Relaxed structures: Hf3ZrS4Se4

Sheets with different numbers of (0001) layers were taken from layered Hf3ZrS4Se4, stacked as in the bulk. Each sheet stands free in vacuum, and its atoms and in-plane lattice relaxed.

Hf3ZrS4Se4 (P3m1), relaxed in PBE+D3(BJ) (VASP):
{"group": "P3m1", "cell": {"a": 7.329, "c": 5.914}, "sites": [["Hf", "3d", 0.3332, 0.1666, 0.0125], ["S", "1c", "2/3", "1/3", 0.2487], ["S", "3d", 0.1648, 0.3296, 0.2508], ["Se", "1a", 0, 0, 0.7367], ["Se", "3d", 0.5007, 0.0013, 0.7365], ["Zr", "1b", "1/3", "2/3", 0.0151]]}

A sheet of Hf3ZrS4Se4 (P3m1), 1 layer, relaxed in PBE+D3(BJ) (VASP):
12
Lattice="7.3653 0 0 -3.6826 6.3785 0 0 0 16.0414" pbc="T T F"
Se 1.841 1.071 6.504
Se 5.524 1.063 6.502
Se 0.007 4.249 6.504
Se 3.676 4.249 6.504
Hf -0.001 2.126 8.132
Hf 3.683 2.126 8.132
Hf 1.841 5.316 8.132
Zr -1.841 5.315 8.151
S 3.704 0.013 9.537
S 7.344 0.013 9.537
S 1.841 3.189 9.524
S 5.524 3.164 9.537

A sheet of Hf3ZrS4Se4 (P3m1), 2 layers, relaxed in PBE+D3(BJ) (VASP):
24
Lattice="7.3523 0 0 -3.6762 6.3673 0 0 0 21.9552" pbc="T T F"
Se 1.838 1.068 6.492
Se 5.514 1.061 6.49
Se 0.005 4.242 6.492
Se 3.671 4.242 6.492
Hf 0 2.122 8.12
Hf 3.677 2.122 8.12
Zr -1.838 5.306 8.145
Hf 1.838 5.306 8.12
S 3.699 0.013 9.527
S 7.33 0.013 9.527
S 1.838 3.184 9.513
S 5.514 3.158 9.527
Se 1.838 1.071 12.428
Se 5.514 1.061 12.43
Se 0.008 4.24 12.428
Se 3.668 4.24 12.428
Hf -0.001 2.122 14.058
Hf 3.677 2.122 14.058
Zr -1.838 5.306 14.067
Hf 1.838 5.308 14.058
S 3.696 0.012 15.463
S 7.332 0.012 15.463
S 1.838 3.184 15.452
S 5.514 3.16 15.463
